Orthorhombic HfPdNiCu from first principles

This crystal was derived from HfRhNiCu (Pmmm) by replacing Rh by Pd.

How was it computed?
The geometry is from r2SCAN (our DFT code, 500 eV cutoff) under symmetry constraints. Single-point runs followed with the hybrid HSE06 (our DFT code). Values from PBEsol (our DFT code) and the machine-learned potential PET-OMat-S follow a separate relaxation.

Computing times, on virtual CPUs of a shared AMD EPYC server
Method | k-points | One run
r2SCAN (our DFT code) | 10×10×10 | 70 s on 1 CPU
r2SCAN (VASP) | 10×10×10 | not given
PBEsol (our DFT code) | 10×10×10 | 48 s on 1 CPU
r2SCAN+rVV10 (our DFT code) | 10×10×10 | 48 s on 1 CPU
MS-PBEl (VASP) | 10×10×10 | not given
HSE06 (our DFT code) | 8×8×8 | 46 s on 4 CPUs
PET-OMat-S | n/a | under 1 s on 1 CPU
One run is the wall time to compute the 4-atom cell from scratch, at fixed geometry with those k-points, plus any analysis of its bands, orbitals and charges, which differs between methods.

A machine-learned potential finds that this structure, once disturbed, distorts and gains at least 13 meV per atom. The properties listed below are for a state with no moment on Ni. HSE06 tends to make a metal's bands too wide and its moments too large, so a GGA is often nearer to measurement. The density of states is a broadened average over interpolated bands, and can be 20% or more from the value at the Fermi level itself.

Where are the atoms?
The crystal is orthorhombic (Pmmm). Its primitive cell in extended XYZ format, in Å:
4
Lattice="3.8035 0 0 0 4.1295 0 0 0 3.6354" pbc="T T T"
Ni 1.902 0 1.818
Cu 0 2.065 1.818
Pd 1.902 2.065 0
Hf 0 0 0

What does the calculation predict?
Formation energy (eV/atom): r2SCAN gives −0.343, PBEsol gives −0.369, PET-OMat-S gives −0.367
Volume per atom (Å³): r2SCAN gives 14.27, PBEsol gives 14.04, PET-OMat-S gives 14.59
Bulk modulus (GPa): PBEsol gives 181, PET-OMat-S gives 161
Density of states at E_F (states/eV per atom): r2SCAN gives 0.73, HSE06 gives 0.45, PBEsol gives 0.76
Shear modulus (GPa): PBEsol gives 51, PET-OMat-S gives 39
Debye temperature from elasticity (K): PBEsol gives 285, PET-OMat-S gives 252

It has no band gap in r2SCAN. It has none in HSE06 either.

What is known of its stability?
At 0 K, PBEsol finds no imaginary vibration at the zone centre, though PET-OMat-S finds it unstable, with imaginary vibration in a supercell of 32 atoms (down to 54i cm⁻¹).